Relaxed structures: NiAl3

In NiAl3, one Ni atom in 8 was replaced by Zn, Ag or Pt. All runs used one cell of 32 atoms, in which the atoms and the lattice relaxed.

NiAl3 (Pnma), relaxed in r2SCAN:
{"group": "Pnma", "cell": {"a": 6.612, "b": 7.279, "c": 4.761}, "sites": [["Al", "4c", 0.0104, 0.75, 0.4161], ["Al", "8d", 0.1707, 0.5572, 0.8669], ["Ni", "4c", 0.1296, 0.25, 0.0561]]}

NiAl3 (Pnma), relaxed in HISS:
{"group": "Pnma", "cell": {"a": 6.583, "b": 7.246, "c": 4.767}, "sites": [["Al", "4c", 0.0111, 0.75, 0.4134], ["Al", "8d", 0.171, 0.5573, 0.8651], ["Ni", "4c", 0.1299, 0.25, 0.0546]]}

NiAl3 (Pnma), relaxed in HSE06:
{"group": "Pnma", "cell": {"a": 6.607, "b": 7.277, "c": 4.787}, "sites": [["Al", "4c", 0.0103, 0.75, 0.4141], ["Al", "8d", 0.1711, 0.5569, 0.8649], ["Ni", "4c", 0.1297, 0.25, 0.0551]]}

Zn substituting for Ni in NiAl3 (Pnma), 1 in 8, relaxed in r2SCAN:
32
Lattice="-6.5767 0 -4.828 6.5457 0 -4.7859 -0.0155 -7.3886 -4.8069" pbc="T T T"
Al -0.116 -5.541 -11.55
Al 1.095 -3.306 -10.275
Al -3.235 -5.541 -9.995
Al 3.205 -5.541 -10.017
Ni -0.885 -1.848 -9.89
Ni 0.835 -5.541 -9.328
Al -1.129 -7.011 -8.958
Al -1.129 -4.072 -8.958
Al 5.301 -7.049 -8.9
Al -4.378 -7.01 -7.874
Al 2.148 -6.984 -7.86
Al -4.378 -4.073 -7.874
Al 2.148 -4.099 -7.86
Al 0.027 -1.806 -7.626
Ni -2.448 -5.541 -7.508
Ni 4.11 -5.541 -7.45
Al -0.07 -5.541 -6.936
Ni -4.148 -1.853 -6.95
Ni 2.413 -1.842 -6.929
Al -2.161 -3.286 -6.553
Al 4.363 -3.279 -6.499
Al -2.198 -0.415 -6.52
Al 4.4 -0.409 -6.532
Al 1.083 -3.219 -5.49
Al -5.478 -0.475 -5.511
Al 1.111 -0.389 -5.468
Ni -0.869 -1.846 -5.083
Zn 0.807 -5.541 -4.589
Al -3.264 -1.849 -4.418
Al 3.298 -1.845 -4.397
Al -1.245 -4.034 -4.114
Al 0.043 -1.888 -2.819

Zn substituting for Ni in NiAl3 (Pnma), 1 in 8, relaxed in PBEsol:
32
Lattice="-6.5734 0 -4.841 6.542 0 -4.7982 -0.0157 -7.3887 -4.8196" pbc="T T T"
Al -0.118 -5.541 -11.572
Al 1.1 -3.307 -10.298
Al 3.194 -5.541 -10.054
Al -3.241 -5.541 -10.031
Ni -0.881 -1.848 -9.922
Ni 0.83 -5.541 -9.344
Al -1.133 -7.014 -8.982
Al -1.133 -4.069 -8.982
Al 5.294 -7.047 -8.931
Al -4.385 -7.012 -7.892
Al 2.139 -6.984 -7.873
Al -4.385 -4.071 -7.892
Al 2.139 -4.099 -7.873
Al 0.033 -1.809 -7.654
Ni -2.454 -5.541 -7.536
Ni 4.106 -5.541 -7.476
Ni -4.142 -1.852 -6.963
Al -0.082 -5.541 -6.943
Ni 2.415 -1.843 -6.942
Al -2.155 -3.287 -6.575
Al 4.403 -0.407 -6.554
Al 4.368 -3.281 -6.521
Al -2.189 -0.413 -6.542
Al 1.089 -3.222 -5.5
Al -5.469 -0.473 -5.522
Al 1.116 -0.387 -5.478
Ni -0.865 -1.847 -5.103
Zn 0.803 -5.541 -4.597
Al -3.255 -1.847 -4.421
Al 3.303 -1.848 -4.4
Al -1.248 -4.036 -4.133
Al 0.049 -1.885 -2.835

Zn substituting for Ni in NiAl3 (Pnma), 1 in 8, relaxed in HISS:
32
Lattice="-6.559 0 -4.8214 6.5266 0 -4.7774 -0.0162 -7.3801 -4.7994" pbc="T T T"
Al -0.112 -5.535 -11.524
Al 1.093 -3.306 -10.262
Al -3.214 -5.535 -9.994
Al 3.194 -5.535 -10.014
Ni -0.887 -1.845 -9.875
Ni 0.832 -5.535 -9.311
Al -1.128 -7.008 -8.94
Al 5.273 -7.047 -8.882
Al -1.128 -4.062 -8.94
Al -4.357 -7.007 -7.865
Al -4.357 -4.063 -7.865
Al 2.136 -6.972 -7.846
Al 2.136 -4.098 -7.846
Al 0.024 -1.803 -7.626
Ni -2.438 -5.535 -7.501
Ni 4.102 -5.535 -7.441
Al -0.079 -5.535 -6.922
Ni -4.142 -1.85 -6.938
Ni 2.401 -1.84 -6.916
Al -2.15 -3.281 -6.539
Al 4.352 -3.274 -6.483
Al -2.191 -0.416 -6.505
Al 4.393 -0.409 -6.517
Al 1.078 -3.208 -5.485
Al -5.465 -0.482 -5.507
Al 1.109 -0.384 -5.462
Ni -0.871 -1.845 -5.075
Zn 0.811 -5.535 -4.583
Al -3.258 -1.847 -4.401
Al 3.284 -1.843 -4.379
Al -1.253 -4.023 -4.104
Al 0.04 -1.887 -2.827

Zn substituting for Ni in NiAl3 (Pnma), 1 in 8, relaxed in HSE06:
32
Lattice="-6.5812 0 -4.8442 6.5485 0 -4.7996 -0.0164 -7.4109 -4.8219" pbc="T T T"
Al -0.108 -5.558 -11.58
Al 1.098 -3.322 -10.311
Al 3.208 -5.558 -10.059
Al -3.222 -5.558 -10.036
Ni -0.889 -1.854 -9.923
Ni 0.834 -5.558 -9.352
Al -1.131 -7.04 -8.981
Al -1.131 -4.076 -8.981
Al 5.288 -7.08 -8.923
Al -4.376 -7.039 -7.903
Al 2.143 -7.003 -7.882
Al -4.376 -4.077 -7.903
Al 2.143 -4.113 -7.882
Al 0.02 -1.812 -7.658
Ni -2.449 -5.558 -7.538
Ni 4.115 -5.558 -7.475
Al -0.076 -5.558 -6.958
Ni -4.154 -1.857 -6.969
Ni 2.411 -1.848 -6.947
Al -2.157 -3.297 -6.57
Al 4.367 -3.29 -6.512
Al -2.197 -0.415 -6.535
Al 4.408 -0.408 -6.548
Al 1.082 -3.224 -5.511
Al -5.483 -0.482 -5.533
Al 1.114 -0.384 -5.489
Ni -0.872 -1.852 -5.101
Zn 0.808 -5.558 -4.604
Al -3.273 -1.855 -4.425
Al 3.292 -1.851 -4.402
Al -1.26 -4.037 -4.123
Al 0.036 -1.894 -2.836

Ag substituting for Ni in NiAl3 (Pnma), 1 in 8, relaxed in r2SCAN:
32
Lattice="-6.6381 0 -4.83 6.6057 0 -4.7863 -0.0162 -7.3843 -4.8081" pbc="T T T"
Al -0.139 -5.538 -11.546
Al 1.104 -3.303 -10.277
Al -3.24 -5.538 -9.993
Al 3.223 -5.538 -10.026
Ni -0.899 -1.86 -9.89
Ni 0.844 -5.538 -9.328
Al -1.141 -6.998 -8.967
Al -1.141 -4.078 -8.967
Al 5.318 -7.055 -8.909
Al -4.391 -7.011 -7.858
Al 2.175 -6.976 -7.858
Al -4.391 -4.065 -7.858
Al 2.175 -4.101 -7.858
Al 0.028 -1.811 -7.626
Ni -2.466 -5.538 -7.508
Ni 4.14 -5.538 -7.448
Al -0.087 -5.538 -6.961
Ni -4.183 -1.85 -6.959
Ni 2.439 -1.842 -6.937
Al -2.173 -3.276 -6.563
Al 4.398 -3.277 -6.505
Al -2.224 -0.416 -6.527
Al 4.448 -0.416 -6.542
Al 1.089 -3.17 -5.478
Al -5.533 -0.522 -5.5
Al 1.12 -0.389 -5.469
Ni -0.883 -1.832 -5.082
Ag 0.806 -5.538 -4.58
Al -3.286 -1.858 -4.426
Al 3.335 -1.834 -4.404
Al -1.287 -4.022 -4.122
Al 0.044 -1.881 -2.817

Ag substituting for Ni in NiAl3 (Pnma), 1 in 8, relaxed in PBEsol:
32
Lattice="-6.6273 0 -4.8393 6.5955 0 -4.7962 -0.0159 -7.3898 -4.8177" pbc="T T T"
Al -0.137 -5.542 -11.566
Al 1.108 -3.308 -10.294
Al 3.215 -5.542 -10.054
Al -3.247 -5.542 -10.024
Ni -0.892 -1.863 -9.915
Ni 0.838 -5.542 -9.339
Al -1.144 -7.006 -8.983
Al -1.144 -4.078 -8.983
Al 5.31 -7.06 -8.932
Al -4.392 -7.02 -7.873
Al 2.164 -6.982 -7.869
Al -4.392 -4.064 -7.873
Al 2.164 -4.103 -7.869
Al 0.034 -1.813 -7.648
Ni -2.471 -5.542 -7.532
Ni 4.133 -5.542 -7.47
Al -0.097 -5.542 -6.963
Ni -4.171 -1.851 -6.967
Ni 2.44 -1.844 -6.946
Al -2.164 -3.281 -6.578
Al 4.447 -0.414 -6.556
Al 4.398 -3.282 -6.522
Al -2.213 -0.413 -6.544
Al 1.094 -3.178 -5.487
Al -5.517 -0.517 -5.509
Al 1.124 -0.387 -5.477
Ni -0.876 -1.832 -5.097
Ag 0.801 -5.542 -4.583
Al -3.275 -1.855 -4.427
Al 3.336 -1.84 -4.406
Al -1.285 -4.025 -4.136
Al 0.05 -1.882 -2.83

Ag substituting for Ni in NiAl3 (Pnma), 1 in 8, relaxed in HISS:
32
Lattice="-6.6181 0 -4.8275 6.5887 0 -4.7878 -0.0147 -7.3573 -4.8076" pbc="T T T"
Al -0.134 -5.518 -11.536
Al 1.106 -3.291 -10.277
Al -3.228 -5.518 -10.007
Al 3.213 -5.518 -10.039
Ni -0.895 -1.852 -9.886
Ni 0.843 -5.518 -9.327
Al -1.14 -6.974 -8.962
Al -1.14 -4.062 -8.962
Al 5.301 -7.027 -8.905
Al -4.374 -6.987 -7.856
Al 2.167 -6.944 -7.857
Al 2.167 -4.092 -7.857
Al -4.374 -4.049 -7.856
Al 0.033 -1.803 -7.639
Ni -2.458 -5.518 -7.508
Ni 4.135 -5.518 -7.447
Al -0.097 -5.518 -6.954
Ni -4.172 -1.843 -6.96
Ni 2.432 -1.835 -6.94
Al -2.159 -3.264 -6.556
Al 4.39 -3.262 -6.504
Al -2.213 -0.417 -6.523
Al 4.444 -0.415 -6.536
Al 1.088 -3.153 -5.485
Al -5.515 -0.526 -5.505
Al 1.12 -0.388 -5.469
Ni -0.88 -1.827 -5.078
Ag 0.811 -5.518 -4.583
Al -3.272 -1.849 -4.412
Al 3.332 -1.83 -4.392
Al -1.287 -4.009 -4.117
Al 0.048 -1.876 -2.831

Ag substituting for Ni in NiAl3 (Pnma), 1 in 8, relaxed in HSE06:
32
Lattice="-6.6372 0 -4.8455 6.6068 0 -4.8045 -0.0152 -7.3935 -4.825" pbc="T T T"
Al -0.129 -5.545 -11.582
Al 1.109 -3.31 -10.315
Al 3.228 -5.545 -10.072
Al -3.235 -5.545 -10.04
Ni -0.897 -1.862 -9.924
Ni 0.845 -5.545 -9.358
Al -1.143 -7.011 -8.993
Al -1.143 -4.079 -8.993
Al 5.316 -7.066 -8.937
Al -4.39 -7.025 -7.887
Al 2.172 -6.982 -7.886
Al -4.39 -4.066 -7.887
Al 2.172 -4.108 -7.886
Al 0.027 -1.813 -7.662
Ni -2.467 -5.545 -7.538
Ni 4.146 -5.545 -7.476
Al -0.092 -5.545 -6.98
Ni -4.182 -1.852 -6.983
Ni 2.44 -1.845 -6.962
Al -2.166 -3.283 -6.579
Al 4.456 -0.413 -6.559
Al 4.403 -3.282 -6.526
Al -2.219 -0.415 -6.546
Al 1.092 -3.173 -5.504
Al -5.53 -0.524 -5.524
Al 1.124 -0.387 -5.49
Ni -0.882 -1.835 -5.099
Ag 0.809 -5.545 -4.598
Al -3.287 -1.858 -4.432
Al 3.335 -1.839 -4.412
Al -1.29 -4.025 -4.132
Al 0.042 -1.884 -2.837

Pt substituting for Ni in NiAl3 (Pnma), 1 in 8, relaxed in r2SCAN:
32
Lattice="-6.6508 0 -4.7934 6.6418 0 -4.7813 -0.0045 -7.3317 -4.7874" pbc="T T T"
Al -0.103 -5.499 -11.549
Al 1.121 -3.262 -10.226
Al -3.308 -5.499 -9.961
Al 3.241 -5.499 -9.989
Ni -0.879 -1.848 -9.838
Ni 0.859 -5.499 -9.304
Al 5.418 -6.961 -8.908
Al -1.137 -6.924 -8.932
Al -1.137 -4.074 -8.932
Al -4.399 -6.941 -7.8
Al 2.201 -6.923 -7.838
Al -4.399 -4.057 -7.8
Al 2.201 -4.075 -7.838
Al 0.054 -1.83 -7.584
Ni -2.448 -5.499 -7.445
Ni 4.165 -5.499 -7.431
Al -0.068 -5.499 -6.875
Ni -4.186 -1.832 -6.919
Ni 2.46 -1.834 -6.913
Al 4.439 -3.254 -6.513
Al -2.171 -3.24 -6.54
Al -2.207 -0.412 -6.519
Al 4.475 -0.426 -6.534
Al 1.108 -3.173 -5.434
Al -5.539 -0.493 -5.44
Al 1.126 -0.404 -5.439
Ni -0.874 -1.818 -5.051
Pt 0.84 -5.499 -4.527
Al -3.274 -1.846 -4.399
Al 3.372 -1.82 -4.393
Al -1.224 -4.037 -4.127
Al 0.058 -1.836 -2.797

Pt substituting for Ni in NiAl3 (Pnma), 1 in 8, relaxed in PBEsol:
32
Lattice="-6.643 0 -4.8018 6.6346 0 -4.7905 -0.0042 -7.3388 -4.7962" pbc="T T T"
Al -0.104 -5.504 -11.566
Al 1.126 -3.269 -10.244
Al -3.312 -5.504 -9.991
Al 3.236 -5.504 -10.011
Ni -0.873 -1.851 -9.861
Ni 0.853 -5.504 -9.316
Al 5.411 -6.97 -8.927
Al -1.14 -6.934 -8.947
Al -1.14 -4.074 -8.947
Al -4.399 -6.953 -7.815
Al 2.191 -6.931 -7.848
Al -4.399 -4.055 -7.815
Al 2.191 -4.077 -7.848
Al 0.06 -1.826 -7.605
Ni -2.452 -5.504 -7.465
Ni 4.158 -5.504 -7.453
Al -0.076 -5.504 -6.876
Ni -4.176 -1.834 -6.927
Ni 2.463 -1.836 -6.921
Al -2.162 -3.247 -6.551
Al 4.439 -3.261 -6.526
Al -2.2 -0.408 -6.532
Al 4.477 -0.423 -6.545
Al -5.527 -0.49 -5.451
Al 1.112 -3.18 -5.446
Al 1.13 -0.4 -5.448
Ni -0.869 -1.818 -5.065
Pt 0.837 -5.504 -4.529
Al -3.267 -1.845 -4.4
Al 3.372 -1.824 -4.395
Al -1.223 -4.038 -4.136
Al 0.064 -1.843 -2.809

Pt substituting for Ni in NiAl3 (Pnma), 1 in 8, relaxed in HISS:
32
Lattice="-6.6259 0 -4.7908 6.6225 0 -4.7863 -0.0017 -7.2965 -4.7886" pbc="T T T"
Al -0.095 -5.472 -11.551
Al 1.124 -3.245 -10.231
Al -3.304 -5.472 -9.983
Al 3.228 -5.472 -10.006
Ni -0.873 -1.84 -9.833
Ni 0.858 -5.472 -9.311
Al -1.135 -6.887 -8.928
Al 5.41 -6.923 -8.91
Al -1.135 -4.058 -8.928
Al -4.382 -6.909 -7.801
Al 2.197 -6.885 -7.844
Al 2.197 -4.06 -7.844
Al -4.382 -4.036 -7.801
Al 0.066 -1.82 -7.6
Ni -2.438 -5.472 -7.437
Ni 4.159 -5.472 -7.433
Al -0.077 -5.472 -6.86
Ni -4.17 -1.821 -6.924
Ni 2.454 -1.827 -6.922
Al -2.155 -3.222 -6.534
Al 4.433 -3.238 -6.514
Al -2.192 -0.41 -6.516
Al 4.469 -0.426 -6.532
Al 1.108 -3.155 -5.442
Al -5.516 -0.493 -5.444
Al 1.125 -0.403 -5.443
Ni -0.871 -1.808 -5.044
Pt 0.846 -5.472 -4.532
Al -3.255 -1.838 -4.386
Al 3.37 -1.81 -4.383
Al -1.212 -4.022 -4.123
Al 0.067 -1.829 -2.812

Pt substituting for Ni in NiAl3 (Pnma), 1 in 8, relaxed in HSE06:
32
Lattice="-6.6463 0 -4.8099 6.6429 0 -4.8055 -0.0017 -7.3287 -4.8077" pbc="T T T"
Al -0.091 -5.497 -11.598
Al 1.129 -3.262 -10.274
Al -3.311 -5.497 -10.02
Al 3.244 -5.497 -10.042
Ni -0.874 -1.848 -9.875
Ni 0.86 -5.497 -9.346
Al -1.138 -6.921 -8.962
Al -1.138 -4.072 -8.962
Al 5.427 -6.956 -8.944
Al 2.201 -6.919 -7.876
Al 2.201 -4.074 -7.876
Al -4.397 -6.942 -7.834
Al -4.397 -4.051 -7.834
Al 0.06 -1.826 -7.627
Ni -2.447 -5.497 -7.47
Ni 4.17 -5.497 -7.465
Al -0.071 -5.497 -6.889
Ni -4.181 -1.83 -6.949
Ni 2.464 -1.834 -6.947
Al -2.161 -3.24 -6.559
Al 4.484 -0.424 -6.557
Al 4.447 -3.256 -6.539
Al -2.198 -0.409 -6.541
Al 1.113 -3.173 -5.465
Al -5.532 -0.491 -5.468
Al 1.13 -0.402 -5.466
Ni -0.872 -1.816 -5.067
Pt 0.846 -5.497 -4.547
Al -3.271 -1.845 -4.407
Al 3.374 -1.819 -4.405
Al -1.216 -4.037 -4.139
Al 0.062 -1.838 -2.819
